Relaxed structures: SrSn4

Films of SrSn4 with (110) faces were cut to different thicknesses. Each has the bulk's composition, and bare surfaces. The in-plane lattice was held at the bulk's, and all atoms relaxed.

SrSn4 (Cmcm), relaxed in r2SCAN:
{"group": "Cmcm", "cell": {"a": 4.555, "b": 17.722, "c": 7.197}, "sites": [["Sn", "4a", 0, 0, 0], ["Sn", "4c", 0, 0.4116, 0.25], ["Sn", "8f", 0, 0.1956, 0.5482], ["Sr", "4c", 0, 0.3873, 0.75]]}

The (110) surface of SrSn4 (Cmcm), 4.6 Å film, relaxed in r2SCAN:
10
Lattice="7.1971 0 0 0 9.1447 0 0 0 16.735" pbc="T T F"
Sr 5.398 1.212 6.72
Sn 1.799 1.009 6.783
Sn 3.948 4.502 7.491
Sn 6.847 4.502 7.491
Sn 0 7.805 8.368
Sn 3.599 7.805 8.368
Sn 0.35 1.963 9.244
Sn 3.249 1.963 9.244
Sr 1.799 5.253 10.015
Sn 5.398 5.456 9.952

The (110) surface of SrSn4 (Cmcm), 4.6 Å film, relaxed in PBEsol:
10
Lattice="6.9397 0 0 0 8.7732 0 0 0 16.735" pbc="T T F"
Sr 5.205 1.166 6.699
Sn 1.735 1.251 6.92
Sn 3.699 4.288 7.318
Sn 6.711 4.288 7.318
Sn 0 7.488 8.368
Sn 3.47 7.488 8.368
Sn 0.229 1.915 9.417
Sn 3.241 1.915 9.417
Sn 5.205 4.952 9.815
Sr 1.735 5.037 10.036

The (110) surface of SrSn4 (Cmcm), 9.1 Å film, relaxed in r2SCAN:
20
Lattice="7.1971 0 0 0 9.1447 0 0 0 21.307" pbc="T T F"
Sn 1.799 0.646 6.81
Sr 5.398 0.994 6.92
Sn 3.925 4.723 7.649
Sn 6.871 4.723 7.649
Sn 0.283 7.637 8.376
Sn 3.316 7.637 8.376
Sn 0.36 2.202 9.181
Sn 3.239 2.202 9.181
Sn 5.398 5.327 10.301
Sr 1.799 5.215 10.474
Sr 5.398 9.056 10.833
Sn 1.799 8.943 11.006
Sn 3.958 2.923 12.126
Sn 6.837 2.923 12.126
Sn 3.882 6.633 12.931
Sn 6.914 6.633 12.931
Sn 0.327 0.403 13.658
Sn 3.272 0.403 13.658
Sr 1.799 4.131 14.387
Sn 5.398 4.479 14.497

The (110) surface of SrSn4 (Cmcm), 9.1 Å film, relaxed in PBEsol:
20
Lattice="6.9397 0 0 0 8.7732 0 0 0 21.307" pbc="T T F"
Sn 1.735 0.749 6.788
Sr 5.205 1.069 6.81
Sn 3.722 4.414 7.538
Sn 6.688 4.414 7.538
Sn 0.185 7.348 8.302
Sn 3.285 7.348 8.302
Sn 0.296 2 9.237
Sn 3.174 2 9.237
Sn 5.205 5.224 10.127
Sr 1.735 5.072 10.379
Sr 5.205 8.619 10.928
Sn 1.735 8.467 11.18
Sn 3.766 2.917 12.07
Sn 6.644 2.917 12.07
Sn 3.655 6.342 13.005
Sn 6.755 6.342 13.005
Sn 0.252 0.503 13.769
Sn 3.218 0.503 13.769
Sr 1.735 3.849 14.497
Sn 5.205 4.168 14.519

The (110) surface of SrSn4 (Cmcm), 13.7 Å film, relaxed in r2SCAN:
30
Lattice="7.1971 0 0 0 9.1447 0 0 0 25.879" pbc="T T F"
Sn 1.799 0.551 6.902
Sr 5.398 0.904 7.036
Sn 3.93 4.461 7.694
Sn 6.866 4.461 7.694
Sn 0.27 7.457 8.308
Sn 3.328 7.457 8.308
Sn 0.351 2 9.376
Sn 3.248 2 9.376
Sn 5.398 5.368 10.302
Sr 1.799 5.082 10.384
Sn 1.799 8.516 10.993
Sr 5.398 8.882 11.053
Sn 3.966 3.136 12.15
Sn 6.829 3.136 12.15
Sn 0 6.465 12.939
Sn 3.599 6.465 12.939
Sn 0.368 0.65 13.729
Sn 3.231 0.65 13.729
Sr 1.799 4.049 14.826
Sn 5.398 4.414 14.886
Sr 5.398 7.848 15.495
Sn 1.799 7.562 15.577
Sn 3.949 1.786 16.503
Sn 6.846 1.786 16.503
Sn 3.869 5.473 17.571
Sn 6.927 5.473 17.571
Sn 0.331 8.469 18.185
Sn 3.267 8.469 18.185
Sr 1.799 2.882 18.843
Sn 5.398 3.235 18.977

The (110) surface of SrSn4 (Cmcm), 13.7 Å film, relaxed in PBEsol:
30
Lattice="6.9397 0 0 0 8.7732 0 0 0 25.879" pbc="T T F"
Sn 1.735 0.723 6.841
Sr 5.205 1.086 6.86
Sn 3.707 4.358 7.507
Sn 6.702 4.358 7.507
Sn 0.162 7.3 8.277
Sn 3.308 7.3 8.277
Sn 0.273 1.98 9.335
Sn 3.197 1.98 9.335
Sn 5.205 5.197 10.13
Sr 1.735 4.974 10.309
Sn 1.735 8.275 10.975
Sr 5.205 8.562 11.049
Sn 3.776 3.043 12.143
Sn 6.634 3.043 12.143
Sn 0 6.202 12.939
Sn 3.47 6.202 12.939
Sn 0.306 0.589 13.736
Sn 3.164 0.589 13.736
Sr 1.735 3.843 14.83
Sn 5.205 4.13 14.904
Sr 5.205 7.431 15.57
Sn 1.735 7.208 15.749
Sn 3.743 1.652 16.544
Sn 6.666 1.652 16.544
Sn 3.632 5.105 17.602
Sn 6.777 5.105 17.602
Sn 0.237 8.047 18.372
Sn 3.233 8.047 18.372
Sr 1.735 2.545 19.019
Sn 5.205 2.908 19.037

The (110) surface of SrSn4 (Cmcm), 18.3 Å film, relaxed in r2SCAN:
40
Lattice="7.1971 0 0 0 9.1447 0 0 0 30.4509" pbc="T T F"
Sn 1.799 0.494 6.96
Sr 5.398 0.869 7.074
Sn 3.929 4.559 7.774
Sn 6.867 4.559 7.774
Sn 0.249 7.484 8.465
Sn 3.35 7.484 8.465
Sn 0.349 2.025 9.358
Sn 3.25 2.025 9.358
Sn 5.398 5.302 10.396
Sr 1.799 5.038 10.538
Sn 1.799 8.464 11.032
Sr 5.398 8.924 11.136
Sn 3.963 2.966 12.162
Sn 6.832 2.966 12.162
Sn 0.003 6.611 13.051
Sn 3.595 6.611 13.051
Sn 0.345 0.566 13.914
Sn 3.254 0.566 13.914
Sr 1.799 3.926 14.656
Sn 5.398 4.3 14.79
Sn 1.799 7.291 15.661
Sr 5.398 7.664 15.795
Sn 3.943 1.88 16.537
Sn 6.853 1.88 16.537
Sn 3.602 4.979 17.4
Sn 7.194 4.979 17.4
Sn 0.365 8.625 18.289
Sn 3.234 8.625 18.289
Sr 1.799 2.667 19.315
Sn 5.398 3.126 19.419
Sr 5.398 6.553 19.913
Sn 1.799 6.289 20.055
Sn 3.947 0.421 21.093
Sn 6.849 0.421 21.093
Sn 3.847 4.106 21.986
Sn 6.948 4.106 21.986
Sn 0.331 7.031 22.677
Sn 3.268 7.031 22.677
Sr 1.799 1.577 23.377
Sn 5.398 1.952 23.491

The (110) surface of SrSn4 (Cmcm), 18.3 Å film, relaxed in PBEsol:
40
Lattice="6.9397 0 0 0 8.7732 0 0 0 30.4509" pbc="T T F"
Sr 5.205 1.106 6.819
Sn 1.735 0.682 6.855
Sn 3.705 4.397 7.45
Sn 6.704 4.397 7.45
Sn 0.115 7.316 8.328
Sn 3.355 7.316 8.328
Sn 0.265 2.006 9.291
Sn 3.205 2.006 9.291
Sn 5.205 5.172 10.081
Sr 1.735 4.974 10.314
Sn 1.735 8.268 11.017
Sr 5.205 8.6 11.073
Sn 3.772 2.986 12.116
Sn 6.638 2.986 12.116
Sn 3.484 6.248 12.945
Sn 6.926 6.248 12.945
Sn 0.278 0.569 13.834
Sn 3.192 0.569 13.834
Sr 1.735 3.77 14.71
Sn 5.205 4.065 14.829
Sn 1.735 7.055 15.622
Sr 5.205 7.349 15.741
Sn 3.748 1.777 16.617
Sn 6.661 1.777 16.617
Sn 0.014 4.872 17.506
Sn 3.456 4.872 17.506
Sn 0.302 8.134 18.335
Sn 3.168 8.134 18.335
Sr 1.735 2.519 19.378
Sn 5.205 2.852 19.434
Sr 5.205 6.146 20.137
Sn 1.735 5.948 20.37
Sn 3.735 0.34 21.16
Sn 6.674 0.34 21.16
Sn 3.585 3.804 22.123
Sn 6.825 3.804 22.123
Sn 0.235 6.723 23.001
Sn 3.235 6.723 23.001
Sr 1.735 1.24 23.632
Sn 5.205 1.664 23.596
